Crystal record: MgPb4S5 (I-4m2)

MgPb4S5 was modelled from MgPb4Te5 (I-4m2; itself made from MgHg4Te5 by substitution) by replacing Te by S.

How was it computed?
PBEsol: plane-wave DFT (Quantum ESPRESSO), gave the structure
MACE-MPA-0: machine-learned potential, relaxed for itself
SCAN: meta-GGA DFT (VASP), at the PBEsol geometry
PBE: plane-wave DFT (VASP), at the PBEsol geometry

Computing times, on virtual CPUs of a shared server
Method | k-points | One run
PBEsol (Quantum ESPRESSO) | 6×6×6 | 3.1 min on 6 CPUs
PBE (VASP) | 6×6×6 | not given
SCAN (VASP) | 6×6×6 | not given
MACE-MPA-0 | n/a | under 1 s on 1 CPU
One run is the wall time to compute the 10-atom cell from scratch, at fixed geometry with those k-points, plus any analysis of its bands, orbitals and charges, which differs between methods.

A machine-learned potential finds that this structure, once disturbed, distorts and gains at least 124 meV per atom. Spin-orbit coupling is left out of the properties listed below, though the crystal holds Pb. The formation energy's elemental references include the S8 molecule.

Where are the atoms?
Tetragonal, I-4m2 (No. 119), with a = 4.426 Å, c = 32.588 Å
Mg 2b (0, 0, 1/2)
S 2c (0, 1/2, 1/4), 4f (1/2, 0, 0.1425), 4f (0, 1/2, 0.0352)
Pb 4e (0, 0, 0.0887), 4e (0, 0, 0.3038)

Mg has 4 S at 2.49 Å; Pb has 4 S at 2.82 Å.

What does the calculation predict?
Band gap (eV): PBEsol gives 0.60, SCAN gives 0.79, PBE gives 0.70
Formation energy (eV/atom): PBEsol gives −0.501, MACE-MPA-0 gives −0.539
Volume per atom (Å³): PBEsol gives 31.92, MACE-MPA-0 gives 33.74

In PBEsol the gap is direct; the valence edge is mainly S p; the conduction edge is mainly Pb p.

What is known of its stability?
At 0 K, MACE-MPA-0 finds it unstable, with imaginary vibration at the zone centre (down to 41i cm⁻¹).